Relaxed structures: Li2FeNiO4

One point defect at a time was put into Li2FeNiO4: Ni-on-Li antisite (site 2 of 2); Ni-on-Fe antisite; Ni vacancy. The perfect cell has 32 atoms. Its lattice was held, and the atoms relaxed.

Li2FeNiO4 (I-4m2), spin-polarized, relaxed in PBEsol (VASP):
{"group": "I-4m2", "cell": {"a": 4.006, "c": 8.122}, "sites": [["Fe", "2d", 0, 0.5, 0.75], ["Li", "2b", 0, 0, 0.5], ["Li", "2c", 0, 0.5, 0.25], ["Ni", "2a", 0, 0, 0], ["O", "4e", 0, 0, 0.2341], ["O", "4f", 0, 0.5, 0.5203]]}

A neutral Ni-on-Li antisite (site 2 of 2) in Li2FeNiO4 (I-4m2), 32-atom cell, spin-polarized, relaxed in PBEsol (VASP):
{"group": "I-42m", "cell": {"a": 5.665, "c": 16.244}, "sites": [["Fe", "4c", 0, 0.5, 0], ["Fe", "4e", 0, 0, 0.249], ["Li", "2b", 0, 0, 0.5], ["Li", "4d", 0, 0.5, 0.25], ["Li", "8i", 0.2483, 0.2483, 0.6279], ["Ni", "2a", 0, 0, 0], ["Ni", "8i", 0.2472, 0.2472, 0.3736], ["O", "4e", 0, 0, 0.1293], ["O", "4e", 0, 0, 0.365], ["O", "8h", 0, 0.5, 0.115], ["O", "8i", 0.2385, 0.2385, 0.7566], ["O", "8i", 0.2494, 0.2494, 0.9922]]}

A neutral Ni-on-Fe antisite in Li2FeNiO4 (I-4m2), 32-atom cell, spin-polarized, relaxed in PBEsol (VASP):
{"group": "I-42m", "cell": {"a": 5.665, "c": 16.244}, "sites": [["Fe", "2a", 0, 0, 0], ["Fe", "4d", 0, 0.5, 0.25], ["Li", "4c", 0, 0.5, 0], ["Li", "4e", 0, 0, 0.2507], ["Li", "8i", 0.2471, 0.2471, 0.3773], ["Ni", "2b", 0, 0, 0.5], ["Ni", "8i", 0.2492, 0.2492, 0.6254], ["O", "4e", 0, 0, 0.1147], ["O", "4e", 0, 0, 0.3848], ["O", "8h", 0, 0.5, 0.1355], ["O", "8i", 0.2458, 0.2458, 0.0098], ["O", "8i", 0.2495, 0.2495, 0.742]]}

A neutral Ni vacancy in Li2FeNiO4 (I-4m2), 32-atom cell, spin-polarized, relaxed in PBEsol (VASP):
{"group": "I-42m", "cell": {"a": 5.665, "c": 16.244}, "sites": [["Fe", "8i", 0.2374, 0.2374, 0.8784], ["Li", "4c", 0, 0.5, 0], ["Li", "4e", 0, 0, 0.2504], ["Li", "8i", 0.2475, 0.2475, 0.117], ["Ni", "2b", 0, 0, 0.5], ["Ni", "4d", 0, 0.5, 0.25], ["O", "4e", 0, 0, 0.1236], ["O", "4e", 0, 0, 0.3849], ["O", "8h", 0, 0.5, 0.1334], ["O", "8i", 0.2352, 0.2352, 0.4893], ["O", "8i", 0.249, 0.249, 0.2631]]}
